Relaxed structures: GaAl2BN4

Biaxial strain was applied to GaAl2BN4 in the (001) plane. Positive strain is tensile. The atoms and the rest of the lattice relaxed, so that the only stress is the imposed one.

GaAl2BN4 (I-42m), relaxed in r2SCAN (VASP):
{"group": "I-42m", "cell": {"a": 4.245, "c": 8.304}, "sites": [["Al", "4d", 0, 0.5, 0.25], ["B", "2a", 0, 0, 0], ["Ga", "2b", 0, 0, 0.5], ["N", "8i", 0.215, 0.215, 0.1176]]}

GaAl2BN4 (I-42m), relaxed in PBEsol+D3(BJ) (GPAW):
{"group": "I-42m", "cell": {"a": 4.245, "c": 8.282}, "sites": [["Al", "4d", 0, 0.5, 0.25], ["B", "2a", 0, 0, 0], ["Ga", "2b", 0, 0, 0.5], ["N", "8i", 0.2114, 0.2114, 0.1173]]}

GaAl2BN4 (I-42m), relaxed in vdW-DF2 (VASP):
{"group": "I-42m", "cell": {"a": 4.336, "c": 8.431}, "sites": [["Al", "4d", 0, 0.5, 0.25], ["B", "2a", 0, 0, 0], ["Ga", "2b", 0, 0, 0.5], ["N", "8i", 0.2126, 0.2126, 0.1187]]}

GaAl2BN4 (I-42m), -1% biaxial strain in the (001) plane, relaxed in r2SCAN (VASP):
{"group": "I-42m", "cell": {"a": 4.203, "c": 8.383}, "sites": [["Al", "4d", 0, 0.5, 0.25], ["B", "2a", 0, 0, 0], ["Ga", "2b", 0, 0, 0.5], ["N", "8i", 0.2151, 0.2151, 0.1174]]}

GaAl2BN4 (I-42m), -1% biaxial strain in the (001) plane, relaxed in PBEsol (VASP):
{"group": "I-42m", "cell": {"a": 4.199, "c": 8.399}, "sites": [["Al", "4d", 0, 0.5, 0.25], ["B", "2a", 0, 0, 0], ["Ga", "2b", 0, 0, 0.5], ["N", "8i", 0.2143, 0.2143, 0.1164]]}

GaAl2BN4 (I-42m), -1% biaxial strain in the (001) plane, relaxed in vdW-DF2 (VASP):
{"group": "I-42m", "cell": {"a": 4.292, "c": 8.503}, "sites": [["Al", "4d", 0, 0.5, 0.25], ["B", "2a", 0, 0, 0], ["Ga", "2b", 0, 0, 0.5], ["N", "8i", 0.2128, 0.2128, 0.1185]]}

GaAl2BN4 (I-42m), -2% biaxial strain in the (001) plane, relaxed in r2SCAN (VASP):
{"group": "I-42m", "cell": {"a": 4.16, "c": 8.459}, "sites": [["Al", "4d", 0, 0.5, 0.25], ["B", "2a", 0, 0, 0], ["Ga", "2b", 0, 0, 0.5], ["N", "8i", 0.2152, 0.2152, 0.1172]]}

GaAl2BN4 (I-42m), -2% biaxial strain in the (001) plane, relaxed in PBEsol (VASP):
{"group": "I-42m", "cell": {"a": 4.157, "c": 8.477}, "sites": [["Al", "4d", 0, 0.5, 0.25], ["B", "2a", 0, 0, 0], ["Ga", "2b", 0, 0, 0.5], ["N", "8i", 0.2144, 0.2144, 0.1163]]}

GaAl2BN4 (I-42m), -2% biaxial strain in the (001) plane, relaxed in vdW-DF2 (VASP):
{"group": "I-42m", "cell": {"a": 4.249, "c": 8.573}, "sites": [["Al", "4d", 0, 0.5, 0.25], ["B", "2a", 0, 0, 0], ["Ga", "2b", 0, 0, 0.5], ["N", "8i", 0.213, 0.213, 0.1183]]}

GaAl2BN4 (I-42m), -3% biaxial strain in the (001) plane, relaxed in r2SCAN (VASP):
{"group": "I-42m", "cell": {"a": 4.118, "c": 8.533}, "sites": [["Al", "4d", 0, 0.5, 0.25], ["B", "2a", 0, 0, 0], ["Ga", "2b", 0, 0, 0.5], ["N", "8i", 0.2153, 0.2153, 0.117]]}

GaAl2BN4 (I-42m), -3% biaxial strain in the (001) plane, relaxed in PBEsol (VASP):
{"group": "I-42m", "cell": {"a": 4.114, "c": 8.552}, "sites": [["Al", "4d", 0, 0.5, 0.25], ["B", "2a", 0, 0, 0], ["Ga", "2b", 0, 0, 0.5], ["N", "8i", 0.2145, 0.2145, 0.1161]]}

GaAl2BN4 (I-42m), -3% biaxial strain in the (001) plane, relaxed in PBEsol+D3(BJ) (GPAW):
{"group": "I-42m", "cell": {"a": 4.118, "c": 8.532}, "sites": [["Al", "4d", 0, 0.5, 0.25], ["B", "2a", 0, 0, 0], ["Ga", "2b", 0, 0, 0.5], ["N", "8i", 0.2114, 0.2114, 0.1169]]}

GaAl2BN4 (I-42m), -3% biaxial strain in the (001) plane, relaxed in vdW-DF2 (VASP):
{"group": "I-42m", "cell": {"a": 4.206, "c": 8.641}, "sites": [["Al", "4d", 0, 0.5, 0.25], ["B", "2a", 0, 0, 0], ["Ga", "2b", 0, 0, 0.5], ["N", "8i", 0.2132, 0.2132, 0.1181]]}

GaAl2BN4 (I-42m), -3% biaxial strain in the (001) plane, other dimensions held, relaxed in r2SCAN (VASP):
{"group": "I-42m", "cell": {"a": 4.118, "c": 8.304}, "sites": [["Al", "4d", 0, 0.5, 0.25], ["B", "2a", 0, 0, 0], ["Ga", "2b", 0, 0, 0.5], ["N", "8i", 0.215, 0.215, 0.1172]]}

GaAl2BN4 (I-42m), -3% biaxial strain in the (001) plane, other dimensions held, relaxed in PBEsol (VASP):
{"group": "I-42m", "cell": {"a": 4.114, "c": 8.319}, "sites": [["Al", "4d", 0, 0.5, 0.25], ["B", "2a", 0, 0, 0], ["Ga", "2b", 0, 0, 0.5], ["N", "8i", 0.2143, 0.2143, 0.1163]]}

GaAl2BN4 (I-42m), -3% biaxial strain in the (001) plane, other dimensions held, relaxed in vdW-DF2 (VASP):
{"group": "I-42m", "cell": {"a": 4.206, "c": 8.431}, "sites": [["Al", "4d", 0, 0.5, 0.25], ["B", "2a", 0, 0, 0], ["Ga", "2b", 0, 0, 0.5], ["N", "8i", 0.2129, 0.2129, 0.1182]]}
